Tetragonal WCu2Pt from first principles

WCu2Pt was modelled from WMo2Pt (P4/mmm; itself made from Mo3Pt by substitution) by replacing Mo by Cu.

The geometry is from PBEsol (420 eV cutoff) under symmetry constraints. Values from the machine-learned potential PET-OMat-S follow a separate relaxation.

Computing times, on virtual CPUs of a shared Intel Xeon (Granite Rapids) server
Method | k-points | One run
PBEsol | 9×9×9 | 25 s on 1 CPU
r2SCAN | 9×9×9 | 28 s on 1 CPU
PET-OMat-S | n/a | under 1 s on 1 CPU
One run is the wall time to compute the 4-atom cell from scratch, at fixed geometry with those k-points, plus any analysis of its bands, orbitals and charges, which differs between methods.

The plasma energy is the unscreened one, from the bands' slopes on the Fermi surface, which was sampled on a fine grid of its own, and not on the k-mesh. It is not the plasmon's energy, which is shifted by transitions between bands. Among metals that have been measured, Drude fits to optical data mostly come within 10% of such values for simple and noble metals. They are up to about 40% lower for transition metals and their compounds, and lower still for strongly correlated ones. The mean over directions is a root mean square, and can be far from the value in any one direction: here the values in the basal plane and along c differ by a factor of up to 1.7. Spin-orbit coupling can matter with Pt and W: in tests on metals with 5d elements, it lowered the plasma energy by 5% typically and 17% at most. The product ρλ of resistivity and mean free path follows from the Fermi surface alone, which was sampled on a fine grid of its own, and not on the k-mesh. It assumes one mean free path λ for all electrons, and gives neither ρ nor λ by itself. The smaller it is, the less resistivity a thin film's or wire's surfaces add. As a guide to real films it is rough: among metals that have been measured, fits to resistivity against thickness match it for some, and are larger for most, at times tenfold. The mean over directions is a harmonic one, and can be far from the value in any one direction: here the values in the basal plane and along c differ by a factor of up to 2.4. Spin-orbit coupling can matter with Pt and W: in tests on W and Pt, it raised ρλ by 10 to 25%.

Property | PBEsol | PET-OMat-S
Formation energy (eV/atom) | 0.315 | 0.320
Volume per atom (Å³) | 13.55 | 14.11
Drude plasma energy (mean over directions), in eV | 5.15 | n/a
Resistivity times mean free path, ρλ (mean over directions), in 10⁻¹⁶ Ω m² | 6.83 | n/a

It has no band gap in PBEsol. The force field EAM has no result, as it relaxes the crystal to another structure.

At 0 K, PBEsol finds no imaginary vibration in a supercell of 108 atoms. In PBEsol it is unstable against its elements.

data_WCu2Pt
_symmetry_space_group_name_H-M 'P4/mmm'
_symmetry_Int_Tables_number 123
_cell_length_a 3.758
_cell_length_b 3.758
_cell_length_c 3.837
_cell_angle_alpha 90
_cell_angle_beta 90
_cell_angle_gamma 90
loop_
_atom_site_label
_atom_site_fract_x
_atom_site_fract_y
_atom_site_fract_z
Cu1 0 0.5 0.5
W1 0.5 0.5 0
Pt1 0 0 0